Relaxed structures: Fe3CoNi8

The amount of Au in Fe3CoNi8 was varied, by putting it in place of one Ni atom (site 2 of 5) in cells of 24 and 12 atoms. In each cell the atoms and the lattice relaxed.

Fe3CoNi8 (Pmmm), spin-polarized, relaxed in PBE (VASP):
{"group": "Pmmm", "cell": {"a": 3.526, "b": 3.573, "c": 10.566}, "sites": [["Co", "1b", 0.5, 0, 0], ["Fe", "1c", 0, 0, 0.5], ["Fe", "2q", 0, 0, 0.1646], ["Ni", "1e", 0, 0.5, 0], ["Ni", "1h", 0.5, 0.5, 0.5], ["Ni", "2r", 0, 0.5, 0.333], ["Ni", "2s", 0.5, 0, 0.3332], ["Ni", "2t", 0.5, 0.5, 0.1661]]}

Au substituting for Ni (site 2 of 5) in Fe3CoNi8 (Pmmm), 6.25% Au, spin-polarized, relaxed in PBE (VASP):
{"group": "Fmmm", "cell": {"a": 7.122, "b": 7.252, "c": 21.249}, "sites": [["Au", "4b", 0, 0, 0.5], ["Co", "8e", 0.25, 0.25, 0], ["Fe", "8c", 0, 0.25, 0.25], ["Fe", "16m", 0, 0.2416, 0.0858], ["Ni", "4a", 0, 0, 0], ["Ni", "8d", 0.25, 0, 0.25], ["Ni", "8i", 0, 0, 0.1689], ["Ni", "8i", 0, 0, 0.3327], ["Ni", "16j", 0.25, 0.25, 0.1681], ["Ni", "16n", 0.2445, 0, 0.0861]]}

Au substituting for Ni (site 2 of 5) in Fe3CoNi8 (Pmmm), 12.5% Au, spin-polarized, relaxed in PBE (VASP):
12
Lattice="0 -3.5771 0 -3.6587 0 0 0 0 -10.7512" pbc="T T T"
Ni -1.829 -1.789 -8.833
Fe 0 0 -8.83
Ni 0 -1.789 -7.104
Ni -1.829 0 -7.104
Ni -1.829 -1.789 -5.376
Fe 0 0 -5.376
Ni 0 -1.789 -3.647
Ni -1.829 0 -3.647
Ni -1.829 -1.789 -1.918
Fe 0 0 -1.922
Co 0 -1.789 0
Au -1.829 0 0
